Relaxed structures: WMoSe4

A uniaxial stress strained WMoSe4 along [11-20]. Positive strain is tensile. The atoms and the rest of the lattice relaxed, so that the only stress is the imposed one.

WMoSe4 (P-3m1), -0.5% uniaxial strain along [11-20], relaxed in PBE+D3(BJ) (VASP):
{"group": "C2/m", "cell": {"a": 5.685, "b": 3.263, "c": 25.536, "beta": 90.0}, "sites": [["Mo", "4i", 0.1668, 0.5, 0.6247], ["Se", "4i", 0.1661, 0.5, 0.8085], ["Se", "4i", 0.1661, 0.5, 0.9408], ["Se", "4i", 0.1661, 0.5, 0.3096], ["Se", "4i", 0.1661, 0.5, 0.441], ["W", "4i", 0.1668, 0.5, 0.1253]]}

WMoSe4 (P-3m1), -1% uniaxial strain along [11-20], relaxed in PBE+D3(BJ) (VASP):
{"group": "C2/m", "cell": {"a": 5.691, "b": 3.247, "c": 25.557, "beta": 90.0}, "sites": [["Mo", "4i", 0.1668, 0.5, 0.3753], ["Se", "4i", 0.1657, 0.5, 0.0591], ["Se", "4i", 0.1657, 0.5, 0.1915], ["Se", "4i", 0.1657, 0.5, 0.5589], ["Se", "4i", 0.1657, 0.5, 0.6904], ["W", "4i", 0.1668, 0.5, 0.8747]]}

WMoSe4 (P-3m1), -1.5% uniaxial strain along [11-20], relaxed in PBE+D3(BJ) (VASP):
{"group": "C2/m", "cell": {"a": 5.696, "b": 3.23, "c": 25.577, "beta": 90.0}, "sites": [["Mo", "4i", 0.1669, 0.5, 0.3753], ["Se", "4i", 0.1652, 0.5, 0.0591], ["Se", "4i", 0.1652, 0.5, 0.1916], ["Se", "4i", 0.1652, 0.5, 0.5589], ["Se", "4i", 0.1652, 0.5, 0.6904], ["W", "4i", 0.1669, 0.5, 0.8747]]}

WMoSe4 (P-3m1), -1.5% uniaxial strain along [11-20], other dimensions held, relaxed in PBE+D3(BJ) (VASP):
{"group": "C2/m", "cell": {"a": 5.68, "b": 3.23, "c": 25.515, "beta": 90.0}, "sites": [["Mo", "4i", 0.1669, 0.5, 0.3753], ["Se", "4i", 0.1654, 0.5, 0.0589], ["Se", "4i", 0.1654, 0.5, 0.1918], ["Se", "4i", 0.1654, 0.5, 0.6906], ["Se", "4i", 0.1654, 0.5, 0.5587], ["W", "4i", 0.1669, 0.5, 0.8747]]}
